Relaxed structures: Pt2B

Films of Pt2B with (10-11) faces were cut to different thicknesses. Each has the bulk's composition, and bare surfaces. The in-plane lattice was held at the bulk's, and all atoms relaxed.

Pt2B (P63/mmc), relaxed in PBEsol:
{"group": "P6_3/mmc", "cell": {"a": 2.898, "c": 10.346}, "sites": [["B", "2c", "1/3", "2/3", 0.25], ["Pt", "4f", "1/3", "2/3", 0.6154]]}

The (10-11) surface of Pt2B (P63/mmc), 4.9 Å film, relaxed in PBEsol:
12
Lattice="2.8983 0 0 -1.4491 10.6461 0 0 0 17.4718" pbc="T T F"
Pt 0 4.31 6.843
Pt 1.449 6.61 7.35
B 0 8.024 7.306
B 1.449 3.064 7.605
Pt 0 1.553 7.73
Pt 1.449 9.433 7.706
Pt 1.449 0.222 9.742
Pt 1.449 2.989 9.765
B 1.449 9.357 9.867
Pt 1.449 5.811 10.122
B 0 4.397 10.166
Pt 0 8.111 10.629

The (10-11) surface of Pt2B (P63/mmc), 4.9 Å film, relaxed in r2SCAN:
12
Lattice="2.9252 0 0 -1.4626 10.6537 0 0 0 17.4718" pbc="T T F"
Pt 0 4.292 6.777
Pt 1.463 6.617 7.243
B 0 8.013 7.305
B 1.463 3.064 7.558
Pt 0 1.562 7.729
Pt 1.463 9.398 7.742
Pt 1.463 0.215 9.742
Pt 1.463 3.032 9.73
B 1.463 9.366 9.913
B 0 4.417 10.167
Pt 1.463 5.813 10.229
Pt 0 8.138 10.695

The (10-11) surface of Pt2B (P63/mmc), 7.3 Å film, relaxed in PBEsol:
18
Lattice="2.8983 0 0 -1.4491 10.6461 0 0 0 19.9109" pbc="T T F"
B 0 8.411 6.878
Pt 1.449 9.838 7.232
B 1.449 3.171 7.494
Pt 0 4.629 7.548
Pt 1.449 7.108 7.566
Pt 0 1.79 7.903
B 1.449 8.963 9.157
Pt 0 10.505 9.655
Pt 1.449 5.292 9.846
Pt 0 7.72 10.065
Pt 1.449 2.508 10.256
B 0 4.05 10.754
Pt 0 0.577 12.008
Pt 0 5.905 12.345
Pt 1.449 8.384 12.363
B 0 9.842 12.417
Pt 0 3.175 12.679
B 1.449 4.602 13.033

The (10-11) surface of Pt2B (P63/mmc), 9.8 Å film, relaxed in PBEsol:
24
Lattice="2.8983 0 0 -1.4491 10.6461 0 0 0 22.35" pbc="T T F"
Pt 1.449 9.597 6.877
B 0 8.181 7.306
Pt 1.449 6.732 7.525
B 1.449 2.91 7.681
Pt 0 1.445 7.758
Pt 0 4.361 7.963
B 1.449 9.709 8.947
Pt 0 8.191 9.633
Pt 1.449 0.285 9.925
Pt 1.449 2.95 9.997
Pt 1.449 5.727 10.174
B 0 4.295 10.87
B 0 9.31 11.48
Pt 1.449 7.878 12.176
Pt 0 0.009 12.354
Pt 0 2.674 12.425
Pt 0 5.413 12.717
B 1.449 3.895 13.403
Pt 0 9.244 14.387
Pt 1.449 1.514 14.592
B 0 0.048 14.669
Pt 1.449 6.873 14.825
B 0 5.423 15.044
Pt 1.449 4.008 15.473

The (10-11) surface of Pt2B (P63/mmc), 9.8 Å film, relaxed in r2SCAN:
24
Lattice="2.9252 0 0 -1.4626 10.6537 0 0 0 22.35" pbc="T T F"
B 0 8.093 6.966
Pt 1.463 9.554 6.963
Pt 1.463 6.736 7.33
B 1.463 2.886 7.607
Pt 0 1.437 7.729
Pt 0 4.326 7.845
B 1.463 9.606 9.044
Pt 0 8.182 9.792
Pt 1.463 0.258 9.918
Pt 1.463 2.942 9.978
Pt 1.463 5.723 9.979
B 0 4.334 10.769
B 0 9.281 11.581
Pt 0 0.019 12.372
Pt 0 2.702 12.432
Pt 1.463 7.892 12.371
Pt 0 5.432 12.558
B 1.463 4.008 13.306
Pt 0 9.289 14.506
Pt 1.463 1.524 14.621
B 0 0.074 14.744
Pt 1.463 6.878 15.02
Pt 1.463 4.06 15.387
B 0 5.521 15.384
